Magnetic moments of KNiN3O9 (P-6c2)

The starting structure is that of KMnP3O9 (P-6c2), with Mn replaced by Ni, and P replaced by N.

Method
VASP relaxed the atoms and the lattice in PBE+U, with PBE PAW potentials (N, O, K_sv, Ni_pv), a 520 eV cutoff, Gaussian smearing of 0.05 eV, U = 6.2 eV on Ni d and 4×4×3 k-points along the computed cell's own vectors. r2SCAN was run once at that geometry, with no U, from the same starting spins. The spins are collinear and spin–orbit coupling is left out, so no moment has an orbital part. An atom's moment is the part within a sphere round it, so the atoms' moments needn't add up to the cell's. In a test, such moments on V to Ni lay typically 0.2 to 0.4 μB from measured ordered moments. In a test, a search of spin orders like the one below ended with antiparallel spins for three in four known antiferromagnets, and with parallel ones for seven in eight ferromagnets.

Computing times, on virtual CPUs of a shared Intel Xeon server
Method | k-points | Work | Runs | Total CPU time
PBE+U (VASP) | 4×4×3 | 1 cell of 28 atoms, relaxed | 5 | 1.8 h
r2SCAN (VASP) | 4×4×3 | 1 cell of 28 atoms, fixed geometry | 1 | 78 min
A total includes any relaxation, mostly from another method's geometry, and further runs for band edges, spin states, other properties or references, whose cells and meshes can differ.

The PBE+U formation energy is against the pure elements, each relaxed by the same method but with no U on Ni. It includes the fitted corrections of Wang et al. (2021) that the Materials Project uses: −0.687 eV for each O and −2.541 eV for each Ni. In a test on known compounds, such values lay typically 0.05 eV per atom from measured enthalpies, and over 0.18 in one case of ten. It doesn't show whether the crystal is stable against other compounds.

Structure
The crystal is hexagonal (P-6c2). Its 28-atom cell in POSCAR format:
KNiN3O9
1.0
7.099 0 0
-3.5495 6.1479 0
0 0 9.0997
N O K Ni
6 18 2 2
Direct
0.4639 0.4302 0.25
0.5698 0.0337 0.25
0.4639 0.0337 0.75
0.9663 0.5361 0.25
0.5698 0.5361 0.75
0.9663 0.4302 0.75
0.9027 0.5839 0.1291
0.4161 0.3188 0.1291
0.9027 0.5839 0.3709
0.9027 0.3188 0.6291
0.6812 0.0973 0.1291
0.4161 0.3188 0.3709
0.4161 0.0973 0.6291
0.9027 0.3188 0.8709
0.6812 0.0973 0.3709
0.4161 0.0973 0.8709
0.6812 0.5839 0.6291
0.6812 0.5839 0.8709
0.0805 0.4527 0.25
0.5473 0.6279 0.25
0.0805 0.6279 0.75
0.3721 0.9195 0.25
0.5473 0.9195 0.75
0.3721 0.4527 0.75
0 0 0
0 0 0.5
0.6667 0.3333 0
0.6667 0.3333 0.5

Spin moments in μB, in the same order of atoms:
PBE+U: 0.00 0.00 0.00 0.00 0.00 0.00 0.01 0.01 −0.01 −0.01 0.01 −0.01 −0.01 0.01 −0.01 0.01 −0.01 0.01 0.00 0.00 0.00 0.00 0.00 0.00 0.00 0.00 1.79 −1.79
r2SCAN: 0.00 0.00 0.00 0.00 0.00 0.00 0.02 0.02 −0.02 −0.02 0.02 −0.02 −0.02 0.02 −0.02 0.02 −0.02 0.02 0.00 0.00 0.00 0.00 0.00 0.00 0.00 0.00 1.66 −1.66

Results
Net spin moment of the 28-atom cell: PBE+U gives 0.00 μB, r2SCAN gives 0.00 μB
Formation energy: PBE+U gives −1.037 eV/atom
Volume: PBE+U gives 14.18 Å³ per atom

In PBE+U the state given has antiparallel spins that cancel, and a gap at the computed k-points. Its spins started with sizes of 3 μB on Ni. The crystal was first relaxed from a start with parallel spins, and one other pattern of signs was then tried at that geometry. That lay 20 meV per atom of Ni below the first state, so it was relaxed in its turn and is the one given. The first had parallel spins, with a net moment of 4.00 μB for this cell. An order that wasn't tried may lie lower. The relaxation kept the symmetry of the atoms and their starting spins. Any distortions of under 0.02 Å were then averaged out.